Crystal record: Ba2CuAs (Fm-3m)

Ba2CuAs was derived from Ba2AuP (Fm-3m) by replacing P by As, then replacing Au by Cu.

How was it computed?
Structure relaxed by HSE06 in the program VASP. Also run on that structure: RPA@r2SCAN (VASP). Relaxed separately: r2SCAN (VASP) and the machine-learned potential SevenNet-0.

Computing times, on virtual CPUs of a shared Intel Xeon server
Method | k-points | One run
HSE06 (VASP) | 3×3×3 | 4.4 min on 1 CPU
r2SCAN (VASP) | 6×6×6 | 3 min on 1 CPU
r2SCAN+D4 (VASP) | 6×6×6 | 3.7 min on 1 CPU
mTASK (VASP) | 6×6×6 | 2.5 min on 1 CPU
RPA@r2SCAN (VASP) | n/a | 79 min on 16 CPUs
SevenNet-0 | n/a | under 1 s on 1 CPU
One run is the wall time to compute the 4-atom cell from scratch, at fixed geometry with those k-points, plus any analysis of its bands, orbitals and charges, which differs between methods. Semilocal runs correct the energies, forces and stresses of HSE06 (VASP) for a coarse k-mesh, and a single run's time leaves them out. The RPA's time for a cell covers about twenty starts of its program, on the primitive cell and several k-meshes, which count as one run.

The RPA's numerical error is about 5 meV per atom in a crystal with a clear gap and 15 in one without, or at times three times that, so it doesn't resolve smaller differences. The HSE06 k-mesh is coarse, which can put its gap about 0.05 eV off.

Where are the atoms?
The crystal is cubic (Fm-3m). Its primitive cell in POSCAR format:
Ba2CuAs
1.0
0 3.9685 3.9685
3.9685 0 3.9685
3.9685 3.9685 0
As Ba Cu
1 2 1
Direct
0.5 0.5 0.5
0.25 0.25 0.25
0.75 0.75 0.75
0 0 0

What does the calculation predict?
Band gap (eV): HSE06 gives 0.66, r2SCAN gives 0.57
Formation energy (eV/atom): HSE06 gives −0.708, r2SCAN gives −0.708, RPA@r2SCAN gives −0.739, SevenNet-0 gives −0.576
Volume per atom (Å³): HSE06 gives 31.25, r2SCAN gives 31.01, SevenNet-0 gives 31.87
Bulk modulus (GPa): SevenNet-0 gives 28
Harmonic-mean electron mass (m_e): r2SCAN gives 0.171
Harmonic-mean hole mass (m_e): r2SCAN gives 0.31

In HSE06 the gap is indirect. mTASK in the program VASP disagrees on the band gap, giving 1.14 eV. Local-orbital PBEsol+D3(BJ) in the program PySCF disagrees on the band gap, giving 0.21 eV.

What is known of its stability?
At 0 K, SevenNet-0 finds a vibration that is very soft or unstable.